Relaxed structures: Sn5Ge6Si5

One point defect at a time was put into Sn5Ge6Si5: Ge vacancy (site 1 of 6); Sn vacancy (next to 3 Ge and 1 Si). The perfect cell has 64 atoms. Its lattice was held, and the atoms relaxed.

Sn5Ge6Si5 (P3m1), relaxed in r2SCAN:
{"group": "P3m1", "cell": {"a": 4.138, "c": 27.466}, "sites": [["Ge", "1a", 0, 0, 0.4583], ["Ge", "1b", "1/3", "2/3", 0.3401], ["Ge", "1b", "1/3", "2/3", 0.43], ["Ge", "1c", "2/3", "1/3", 0.0931], ["Ge", "1c", "2/3", "1/3", 0.1835], ["Ge", "1c", "2/3", "1/3", 0.5722], ["Si", "1a", 0, 0, 0.2099], ["Si", "1a", 0, 0, 0.5457], ["Si", "1a", 0, 0, 0.6856], ["Si", "1b", "1/3", "2/3", 0.8143], ["Si", "1c", "2/3", "1/3", 0.6611], ["Sn", "1a", 0, 0, 0.0574], ["Sn", "1a", 0, 0, 0.3045], ["Sn", "1a", 0, 0, 0.7805], ["Sn", "1a", 0, 0, 0.9555], ["Sn", "1b", "1/3", "2/3", 0.9083]]}

Sn5Ge6Si5 (P3m1), relaxed in PBEsol:
{"group": "P3m1", "cell": {"a": 4.123, "c": 27.422}, "sites": [["Ge", "1a", 0, 0, 0.5412], ["Ge", "1b", "1/3", "2/3", 0.5695], ["Ge", "1b", "1/3", "2/3", 0.6595], ["Ge", "1c", "2/3", "1/3", 0.4276], ["Ge", "1c", "2/3", "1/3", 0.8163], ["Ge", "1c", "2/3", "1/3", 0.9068], ["Si", "1a", 0, 0, 0.3148], ["Si", "1a", 0, 0, 0.4538], ["Si", "1a", 0, 0, 0.7901], ["Si", "1b", "1/3", "2/3", 0.1861], ["Si", "1c", "2/3", "1/3", 0.3388], ["Sn", "1a", 0, 0, 0.0445], ["Sn", "1a", 0, 0, 0.2201], ["Sn", "1a", 0, 0, 0.6957], ["Sn", "1a", 0, 0, 0.9429], ["Sn", "1b", "1/3", "2/3", 0.0923]]}

Sn5Ge6Si5 (P3m1), relaxed in r2SCAN+D3(BJ):
{"group": "P3m1", "cell": {"a": 4.121, "c": 27.368}, "sites": [["Ge", "1a", 0, 0, 0.4582], ["Ge", "1b", "1/3", "2/3", 0.3401], ["Ge", "1b", "1/3", "2/3", 0.4299], ["Ge", "1c", "2/3", "1/3", 0.0932], ["Ge", "1c", "2/3", "1/3", 0.1835], ["Ge", "1c", "2/3", "1/3", 0.5721], ["Si", "1a", 0, 0, 0.2099], ["Si", "1a", 0, 0, 0.5456], ["Si", "1a", 0, 0, 0.6857], ["Si", "1b", "1/3", "2/3", 0.8144], ["Si", "1c", "2/3", "1/3", 0.661], ["Sn", "1a", 0, 0, 0.0574], ["Sn", "1a", 0, 0, 0.3044], ["Sn", "1a", 0, 0, 0.7806], ["Sn", "1a", 0, 0, 0.9557], ["Sn", "1b", "1/3", "2/3", 0.9083]]}

A neutral Ge vacancy (site 1 of 6) in Sn5Ge6Si5 (P3m1), 64-atom cell, relaxed in r2SCAN:
{"group": "P3m1", "cell": {"a": 8.275, "c": 27.466}, "sites": [["Ge", "1a", 0, 0, 0.8167], ["Ge", "1a", 0, 0, 0.9075], ["Ge", "1b", "1/3", "2/3", 0.568], ["Ge", "1b", "1/3", "2/3", 0.6584], ["Ge", "1c", "2/3", "1/3", 0.5412], ["Ge", "3d", 0.1656, 0.3311, 0.5382], ["Ge", "3d", 0.3322, 0.1661, 0.6588], ["Ge", "3d", 0.3324, 0.1662, 0.5687], ["Ge", "3d", 0.5001, 0.0002, 0.8163], ["Ge", "3d", 0.5003, 0.0005, 0.9069], ["Ge", "3d", 0.5006, 0.0012, 0.4269], ["Si", "1a", 0, 0, 0.3503], ["Si", "1b", "1/3", "2/3", 0.1889], ["Si", "1c", "2/3", "1/3", 0.314], ["Si", "1c", "2/3", "1/3", 0.4542], ["Si", "1c", "2/3", "1/3", 0.7893], ["Si", "3d", 0.0006, 0.5003, 0.3387], ["Si", "3d", 0.1635, 0.327, 0.3172], ["Si", "3d", 0.1665, 0.3331, 0.7898], ["Si", "3d", 0.1703, 0.3406, 0.451], ["Si", "3d", 0.3322, 0.1661, 0.1863], ["Sn", "1b", "1/3", "2/3", 0.0945], ["Sn", "1c", "2/3", "1/3", 0.0455], ["Sn", "1c", "2/3", "1/3", 0.2192], ["Sn", "1c", "2/3", "1/3", 0.6942], ["Sn", "1c", "2/3", "1/3", 0.9432], ["Sn", "3d", 0.1652, 0.3304, 0.2217], ["Sn", "3d", 0.167, 0.3341, 0.695], ["Sn", "3d", 0.1671, 0.3341, 0.9429], ["Sn", "3d", 0.1681, 0.3363, 0.0451], ["Sn", "3d", 0.3317, 0.1658, 0.0923]]}

A neutral Ge vacancy (site 1 of 6) in Sn5Ge6Si5 (P3m1), 64-atom cell, relaxed in PBEsol:
{"group": "P3m1", "cell": {"a": 8.246, "c": 27.422}, "sites": [["Ge", "1a", 0, 0, 0.5403], ["Ge", "1b", "1/3", "2/3", 0.8157], ["Ge", "1b", "1/3", "2/3", 0.9072], ["Ge", "1c", "2/3", "1/3", 0.5626], ["Ge", "1c", "2/3", "1/3", 0.6542], ["Ge", "3d", 0.0066, 0.5033, 0.5351], ["Ge", "3d", 0.1674, 0.3348, 0.5674], ["Ge", "3d", 0.1677, 0.3354, 0.6576], ["Ge", "3d", 0.3319, 0.1659, 0.9066], ["Ge", "3d", 0.3328, 0.1664, 0.8157], ["Ge", "3d", 0.3336, 0.1668, 0.4279], ["Si", "1a", 0, 0, 0.3148], ["Si", "1a", 0, 0, 0.4532], ["Si", "1a", 0, 0, 0.7885], ["Si", "1b", "1/3", "2/3", 0.3584], ["Si", "1c", "2/3", "1/3", 0.1934], ["Si", "3d", 0.0087, 0.5044, 0.3202], ["Si", "3d", 0.0121, 0.506, 0.447], ["Si", "3d", 0.1675, 0.335, 0.1874], ["Si", "3d", 0.3331, 0.1666, 0.3395], ["Si", "3d", 0.5003, 0.0007, 0.7891], ["Sn", "1a", 0, 0, 0.0466], ["Sn", "1a", 0, 0, 0.2202], ["Sn", "1a", 0, 0, 0.6934], ["Sn", "1a", 0, 0, 0.9441], ["Sn", "1c", "2/3", "1/3", 0.0984], ["Sn", "3d", 0.0065, 0.5032, 0.2245], ["Sn", "3d", 0.1689, 0.3378, 0.0932], ["Sn", "3d", 0.5008, 0.0015, 0.943], ["Sn", "3d", 0.5017, 0.0035, 0.6941], ["Sn", "3d", 0.5037, 0.0074, 0.0454]]}

A neutral Ge vacancy (site 1 of 6) in Sn5Ge6Si5 (P3m1), 64-atom cell, relaxed in r2SCAN+D3(BJ):
{"group": "P3m1", "cell": {"a": 8.242, "c": 27.368}, "sites": [["Ge", "1a", 0, 0, 0.8165], ["Ge", "1a", 0, 0, 0.9074], ["Ge", "1b", "1/3", "2/3", 0.5667], ["Ge", "1b", "1/3", "2/3", 0.6573], ["Ge", "1c", "2/3", "1/3", 0.5412], ["Ge", "3d", 0.1648, 0.3296, 0.5376], ["Ge", "3d", 0.332, 0.166, 0.6586], ["Ge", "3d", 0.3323, 0.1661, 0.5686], ["Ge", "3d", 0.5001, 0.0002, 0.8162], ["Ge", "3d", 0.5004, 0.0007, 0.9068], ["Ge", "3d", 0.5004, 0.0009, 0.4273], ["Si", "1a", 0, 0, 0.3527], ["Si", "1b", "1/3", "2/3", 0.1901], ["Si", "1c", "2/3", "1/3", 0.3139], ["Si", "1c", "2/3", "1/3", 0.4542], ["Si", "1c", "2/3", "1/3", 0.7891], ["Si", "3d", 0.0001, 0.5001, 0.339], ["Si", "3d", 0.163, 0.326, 0.3178], ["Si", "3d", 0.1667, 0.3334, 0.7896], ["Si", "3d", 0.1674, 0.3348, 0.4501], ["Si", "3d", 0.3321, 0.1661, 0.1863], ["Sn", "1b", "1/3", "2/3", 0.0956], ["Sn", "1c", "2/3", "1/3", 0.0456], ["Sn", "1c", "2/3", "1/3", 0.2192], ["Sn", "1c", "2/3", "1/3", 0.6941], ["Sn", "1c", "2/3", "1/3", 0.9433], ["Sn", "3d", 0.1646, 0.3291, 0.2222], ["Sn", "3d", 0.1672, 0.3344, 0.9429], ["Sn", "3d", 0.1674, 0.3348, 0.6947], ["Sn", "3d", 0.1688, 0.3377, 0.0451], ["Sn", "3d", 0.331, 0.1655, 0.0923]]}

A neutral Sn vacancy (next to 3 Ge and 1 Si) in Sn5Ge6Si5 (P3m1), 64-atom cell, relaxed in r2SCAN:
{"group": "P3m1", "cell": {"a": 8.275, "c": 27.466}, "sites": [["Ge", "1a", 0, 0, 0.542], ["Ge", "1b", "1/3", "2/3", 0.4292], ["Ge", "1b", "1/3", "2/3", 0.8155], ["Ge", "1b", "1/3", "2/3", 0.9061], ["Ge", "1c", "2/3", "1/3", 0.5724], ["Ge", "1c", "2/3", "1/3", 0.6623], ["Ge", "3d", 0.1447, 0.2893, 0.6637], ["Ge", "3d", 0.1656, 0.3312, 0.5736], ["Ge", "3d", 0.3267, 0.1634, 0.8135], ["Ge", "3d", 0.3321, 0.1661, 0.9046], ["Ge", "3d", 0.3338, 0.1669, 0.4288], ["Ge", "3d", 0.5, 0.0001, 0.5441], ["Si", "1a", 0, 0, 0.3145], ["Si", "1a", 0, 0, 0.4549], ["Si", "1a", 0, 0, 0.7804], ["Si", "1b", "1/3", "2/3", 0.34], ["Si", "1c", "2/3", "1/3", 0.1854], ["Si", "3d", 0.0001, 0.5001, 0.3144], ["Si", "3d", 0.1666, 0.3332, 0.1853], ["Si", "3d", 0.3338, 0.1669, 0.3397], ["Si", "3d", 0.5001, 0.0001, 0.4563], ["Si", "3d", 0.5008, 0.0016, 0.7893], ["Sn", "1a", 0, 0, 0.0433], ["Sn", "1a", 0, 0, 0.2194], ["Sn", "1a", 0, 0, 0.9411], ["Sn", "1c", "2/3", "1/3", 0.0913], ["Sn", "3d", 0.0002, 0.5001, 0.2193], ["Sn", "3d", 0.0071, 0.5036, 0.6945], ["Sn", "3d", 0.1667, 0.3334, 0.0912], ["Sn", "3d", 0.5, 0.0001, 0.0431], ["Sn", "3d", 0.5007, 0.0014, 0.9408]]}

A neutral Sn vacancy (next to 3 Ge and 1 Si) in Sn5Ge6Si5 (P3m1), 64-atom cell, relaxed in PBEsol:
{"group": "P3m1", "cell": {"a": 8.246, "c": 27.422}, "sites": [["Ge", "1a", 0, 0, 0.5426], ["Ge", "1b", "1/3", "2/3", 0.4308], ["Ge", "1b", "1/3", "2/3", 0.8139], ["Ge", "1b", "1/3", "2/3", 0.9048], ["Ge", "1c", "2/3", "1/3", 0.5737], ["Ge", "1c", "2/3", "1/3", 0.6637], ["Ge", "3d", 0.0027, 0.5014, 0.547], ["Ge", "3d", 0.1227, 0.2453, 0.6683], ["Ge", "3d", 0.1631, 0.3262, 0.577], ["Ge", "3d", 0.3241, 0.1621, 0.8089], ["Ge", "3d", 0.3285, 0.1643, 0.9007], ["Ge", "3d", 0.3346, 0.1673, 0.4307], ["Si", "1a", 0, 0, 0.316], ["Si", "1a", 0, 0, 0.4555], ["Si", "1a", 0, 0, 0.7718], ["Si", "1b", "1/3", "2/3", 0.3412], ["Si", "1c", "2/3", "1/3", 0.1865], ["Si", "3d", 0.0003, 0.5001, 0.3158], ["Si", "3d", 0.0012, 0.5006, 0.4585], ["Si", "3d", 0.1667, 0.3334, 0.1856], ["Si", "3d", 0.3341, 0.1671, 0.341], ["Si", "3d", 0.5002, 0.0004, 0.7866], ["Sn", "1a", 0, 0, 0.0429], ["Sn", "1a", 0, 0, 0.2203], ["Sn", "1a", 0, 0, 0.9406], ["Sn", "1c", "2/3", "1/3", 0.0923], ["Sn", "3d", 0.0009, 0.5004, 0.2204], ["Sn", "3d", 0.0228, 0.5114, 0.6915], ["Sn", "3d", 0.168, 0.3361, 0.0911], ["Sn", "3d", 0.5014, 0.0029, 0.0411], ["Sn", "3d", 0.5022, 0.0045, 0.9383]]}

A neutral Sn vacancy (next to 3 Ge and 1 Si) in Sn5Ge6Si5 (P3m1), 64-atom cell, relaxed in r2SCAN+D3(BJ):
{"group": "P3m1", "cell": {"a": 8.242, "c": 27.368}, "sites": [["Ge", "1a", 0, 0, 0.5422], ["Ge", "1b", "1/3", "2/3", 0.4297], ["Ge", "1b", "1/3", "2/3", 0.8152], ["Ge", "1b", "1/3", "2/3", 0.9058], ["Ge", "1c", "2/3", "1/3", 0.5729], ["Ge", "1c", "2/3", "1/3", 0.6628], ["Ge", "3d", 0.0004, 0.5002, 0.5449], ["Ge", "3d", 0.1401, 0.2802, 0.6648], ["Ge", "3d", 0.165, 0.3301, 0.5744], ["Ge", "3d", 0.3266, 0.1633, 0.8128], ["Ge", "3d", 0.3315, 0.1657, 0.9039], ["Ge", "3d", 0.3339, 0.167, 0.4293], ["Si", "1a", 0, 0, 0.3145], ["Si", "1a", 0, 0, 0.4551], ["Si", "1a", 0, 0, 0.7793], ["Si", "1b", "1/3", "2/3", 0.3403], ["Si", "1c", "2/3", "1/3", 0.1853], ["Si", "3d", 0.0001, 0.5001, 0.3144], ["Si", "3d", 0.0002, 0.5001, 0.457], ["Si", "3d", 0.1666, 0.3333, 0.1851], ["Si", "3d", 0.3339, 0.167, 0.34], ["Si", "3d", 0.5007, 0.0013, 0.7888], ["Sn", "1a", 0, 0, 0.043], ["Sn", "1a", 0, 0, 0.2192], ["Sn", "1a", 0, 0, 0.941], ["Sn", "1c", "2/3", "1/3", 0.0913], ["Sn", "3d", 0.0003, 0.5001, 0.2192], ["Sn", "3d", 0.0097, 0.5048, 0.6939], ["Sn", "3d", 0.167, 0.3339, 0.091], ["Sn", "3d", 0.5003, 0.0006, 0.0426], ["Sn", "3d", 0.5009, 0.0019, 0.9403]]}
